Relaxed structures: CsOs2S6

In CsOs2S6, every Cs atom was replaced by K or Rb. Each began in the structure of CsOs2S6, and the atoms and the lattice relaxed within its symmetry.

RbOs2S6 (Fd-3m), unstable to distortion according to a learned potential, relaxed in PBE (VASP):
{"group": "Fd-3m", "origin": 2, "cell": {"a": 12.083}, "sites": [["Os", "16c", 0, 0, 0], ["Rb", "8b", 0.125, 0.125, 0.625], ["S", "48f", 0.0794, 0.375, 0.375]]}

RbOs2S6 (Fd-3m), held on the lattice of CsOs2S6, relaxed in PBE (VASP):
{"group": "Fd-3m", "origin": 2, "cell": {"a": 12.163}, "sites": [["Os", "16c", 0, 0, 0], ["Rb", "8b", 0.125, 0.125, 0.625], ["S", "48f", 0.0778, 0.375, 0.375]]}
